Relaxed structures: Nb3Pd2

One point defect at a time was put into Nb3Pd2: Pd vacancy; O interstitial; B interstitial. The perfect cell has 25 atoms. Its lattice was held, and the atoms relaxed.

Nb3Pd2 (I4/mmm), relaxed in r2SCAN+D3(BJ)-ATM:
{"group": "I4/mmm", "cell": {"a": 2.791, "c": 21.034}, "sites": [["Nb", "2a", 0, 0, 0], ["Nb", "4e", 0, 0, 0.1953], ["Pd", "4e", 0, 0, 0.4034]]}

A neutral Pd vacancy in Nb3Pd2 (I4/mmm), 25-atom cell, relaxed in r2SCAN:
{"group": "I4", "cell": {"a": 6.261, "c": 21.094}, "sites": [["Nb", "2a", 0, 0, 0.4047], ["Nb", "2a", 0, 0, 0.599], ["Nb", "2a", 0, 0, 0.7961], ["Nb", "8c", 0.0969, 0.6995, 0.2939], ["Nb", "8c", 0.0986, 0.7014, 0.1018], ["Nb", "8c", 0.103, 0.6995, 0.9041], ["Pd", "2a", 0, 0, 0.0026], ["Pd", "8c", 0.0967, 0.699, 0.6966], ["Pd", "8c", 0.0994, 0.6989, 0.5039]]}

A neutral Pd vacancy in Nb3Pd2 (I4/mmm), 25-atom cell, relaxed in PBEsol:
{"group": "I4", "cell": {"a": 6.214, "c": 20.915}, "sites": [["Nb", "2a", 0, 0, 0.4051], ["Nb", "2a", 0, 0, 0.5993], ["Nb", "2a", 0, 0, 0.7957], ["Nb", "8c", 0.0968, 0.7004, 0.2937], ["Nb", "8c", 0.0982, 0.7017, 0.1018], ["Nb", "8c", 0.1029, 0.6995, 0.9041], ["Pd", "2a", 0, 0, 0.0025], ["Pd", "8c", 0.0965, 0.6991, 0.6967], ["Pd", "8c", 0.0992, 0.6989, 0.5039]]}

A neutral Pd vacancy in Nb3Pd2 (I4/mmm), 25-atom cell, relaxed in r2SCAN+D3(BJ)-ATM:
{"group": "I4", "cell": {"a": 6.241, "c": 21.034}, "sites": [["Nb", "2a", 0, 0, 0.4047], ["Nb", "2a", 0, 0, 0.599], ["Nb", "2a", 0, 0, 0.7961], ["Nb", "8c", 0.0968, 0.6998, 0.2938], ["Nb", "8c", 0.0985, 0.7017, 0.1019], ["Nb", "8c", 0.103, 0.6995, 0.9041], ["Pd", "2a", 0, 0, 0.0026], ["Pd", "8c", 0.0972, 0.699, 0.6966], ["Pd", "8c", 0.0994, 0.6989, 0.5039]]}

A neutral O interstitial in Nb3Pd2 (I4/mmm), 25-atom cell, relaxed in r2SCAN:
{"group": "I4", "cell": {"a": 6.261, "c": 21.094}, "sites": [["Nb", "2a", 0, 0, 0.6045], ["Nb", "2a", 0, 0, 0.7999], ["Nb", "2a", 0, 0, 0.9939], ["Nb", "8c", 0.0999, 0.6997, 0.4939], ["Nb", "8c", 0.1002, 0.6976, 0.3005], ["Nb", "8c", 0.1133, 0.6878, 0.1042], ["O", "2a", 0, 0, 0.0929], ["Pd", "2a", 0, 0, 0.2098], ["Pd", "2a", 0, 0, 0.3958], ["Pd", "8c", 0.0987, 0.699, 0.7035], ["Pd", "8c", 0.1002, 0.7005, 0.8964]]}

A neutral O interstitial in Nb3Pd2 (I4/mmm), 25-atom cell, relaxed in PBEsol:
{"group": "I4", "cell": {"a": 6.214, "c": 20.915}, "sites": [["Nb", "2a", 0, 0, 0.6048], ["Nb", "2a", 0, 0, 0.8001], ["Nb", "2a", 0, 0, 0.9928], ["Nb", "8c", 0.099, 0.6998, 0.494], ["Nb", "8c", 0.1008, 0.698, 0.3004], ["Nb", "8c", 0.1128, 0.6892, 0.1046], ["O", "2a", 0, 0, 0.0909], ["Pd", "2a", 0, 0, 0.2096], ["Pd", "2a", 0, 0, 0.3961], ["Pd", "8c", 0.0985, 0.6989, 0.7035], ["Pd", "8c", 0.1003, 0.7, 0.8964]]}

A neutral O interstitial in Nb3Pd2 (I4/mmm), 25-atom cell, relaxed in r2SCAN+D3(BJ)-ATM:
{"group": "I4", "cell": {"a": 6.241, "c": 21.034}, "sites": [["Nb", "2a", 0, 0, 0.6045], ["Nb", "2a", 0, 0, 0.8], ["Nb", "2a", 0, 0, 0.9939], ["Nb", "8c", 0.0999, 0.6997, 0.4939], ["Nb", "8c", 0.1002, 0.6977, 0.3004], ["Nb", "8c", 0.1134, 0.6876, 0.1042], ["O", "2a", 0, 0, 0.093], ["Pd", "2a", 0, 0, 0.2095], ["Pd", "2a", 0, 0, 0.3958], ["Pd", "8c", 0.0988, 0.699, 0.7035], ["Pd", "8c", 0.1002, 0.7004, 0.8964]]}

A neutral B interstitial in Nb3Pd2 (I4/mmm), 25-atom cell, relaxed in r2SCAN:
{"group": "I4", "cell": {"a": 6.261, "c": 21.094}, "sites": [["B", "2a", 0, 0, 0.1026], ["Nb", "2a", 0, 0, 0.6018], ["Nb", "2a", 0, 0, 0.7998], ["Nb", "2a", 0, 0, 0.9949], ["Nb", "8c", 0.0995, 0.7, 0.2998], ["Nb", "8c", 0.1026, 0.6994, 0.4932], ["Nb", "8c", 0.1198, 0.6835, 0.1048], ["Pd", "2a", 0, 0, 0.2047], ["Pd", "2a", 0, 0, 0.3954], ["Pd", "8c", 0.0988, 0.6994, 0.7042], ["Pd", "8c", 0.1, 0.7003, 0.8959]]}

A neutral B interstitial in Nb3Pd2 (I4/mmm), 25-atom cell, relaxed in PBEsol:
{"group": "I4", "cell": {"a": 6.214, "c": 20.915}, "sites": [["B", "2a", 0, 0, 0.1017], ["Nb", "2a", 0, 0, 0.602], ["Nb", "2a", 0, 0, 0.8], ["Nb", "2a", 0, 0, 0.9944], ["Nb", "8c", 0.0996, 0.7001, 0.2997], ["Nb", "8c", 0.1023, 0.6997, 0.4931], ["Nb", "8c", 0.1194, 0.6823, 0.105], ["Pd", "2a", 0, 0, 0.204], ["Pd", "2a", 0, 0, 0.3954], ["Pd", "8c", 0.0994, 0.6994, 0.7043], ["Pd", "8c", 0.1, 0.7001, 0.896]]}

A neutral B interstitial in Nb3Pd2 (I4/mmm), 25-atom cell, relaxed in r2SCAN+D3(BJ)-ATM:
{"group": "I4", "cell": {"a": 6.241, "c": 21.034}, "sites": [["B", "2a", 0, 0, 0.1025], ["Nb", "2a", 0, 0, 0.6018], ["Nb", "2a", 0, 0, 0.7998], ["Nb", "2a", 0, 0, 0.9948], ["Nb", "8c", 0.0995, 0.7, 0.2998], ["Nb", "8c", 0.1026, 0.6995, 0.4932], ["Nb", "8c", 0.1198, 0.6833, 0.1048], ["Pd", "2a", 0, 0, 0.2046], ["Pd", "2a", 0, 0, 0.3954], ["Pd", "8c", 0.099, 0.6993, 0.7042], ["Pd", "8c", 0.1, 0.7003, 0.8959]]}
